Computed properties of BaGe3TeSe3 (Cm)

BaGe3TeSe3 was built from BaGe3Se4 (Pm) by replacing 25% of the Se by Te in an ordered pattern.

Structure relaxed by PBEsol in the program GPAW. Also run on that structure: G0W0@r2SCAN (VASP). Relaxed separately: the machine-learned potential PET-OMat-S.

Computing times, on virtual CPUs of a shared Intel Xeon server
Method | k-points | One run
PBEsol (GPAW) | 4×4×4 | 3.1 min on 8 CPUs
r2SCAN (VASP) | 4×4×4 | not given
TASK (VASP) | 4×4×4 | not given
HSE06 (VASP) | 3×3×3 | not given
G0W0@r2SCAN (VASP) | 2×2×2 | not given
evGW0@r2SCAN (VASP) | 2×2×2 | not given
PET-OMat-S | n/a | under 1 s on 1 CPU
One run is the wall time to compute the 16-atom cell from scratch, at fixed geometry with those k-points, plus any analysis of its bands, orbitals and charges, which differs between methods. Semilocal runs correct the energies, forces and stresses of HSE06 (VASP) for a coarse k-mesh, and a single run's time leaves them out.

The G0W0@r2SCAN gap is rough, as its basis and k-mesh aren't fully converged. Spin-orbit coupling is left out of the properties listed below, though the crystal holds Te.

Property | Method and value
Band gap (eV) | PBEsol gives 0.34, G0W0@r2SCAN gives 0.78
Formation energy (eV/atom) | PBEsol gives −0.561, PET-OMat-S gives −0.564
Volume per atom (Å³) | PBEsol gives 26.58, PET-OMat-S gives 29.29
Bulk modulus (GPa) | PET-OMat-S gives 22

In PBEsol the gap is nearly direct in this ordered cell; the valence edge is mainly Se p and Te p. The self-consistent evGW0@r2SCAN in the program VASP gives a band gap of 0.77 eV. LMBJ in the program VASP has no result, as it failed a test of convergence.

At 0 K, PET-OMat-S finds no imaginary vibration in a supercell of 64 atoms.

The crystal is monoclinic (Cm). Its primitive cell in POSCAR format:
BaGe3TeSe3
1.0
-4.4665 4.0587 -0.0602
4.4665 4.0587 0.0602
-0.1167 -4.0587 -11.7313
Ge Se Te Ba
6 6 2 2
Direct
0.3531 0.1225 0.4815
0.859 0.6285 0.4815
0.6963 0.1336 0.3299
0.1657 0.6255 0.2912
0.0417 0.2214 0.7631
0.5376 0.7348 0.7724
0.6182 0.1608 0.7693
0.1085 0.6512 0.7693
0.6151 0.6901 0.2951
0.105 0.1799 0.2951
0.0376 0.5443 0.0819
0.976 0.0774 0.5534
0.5368 0.0676 0.1045
0.4508 0.5987 0.5494
0.9872 0.0004 0.9933
0.4929 0.5061 0.9933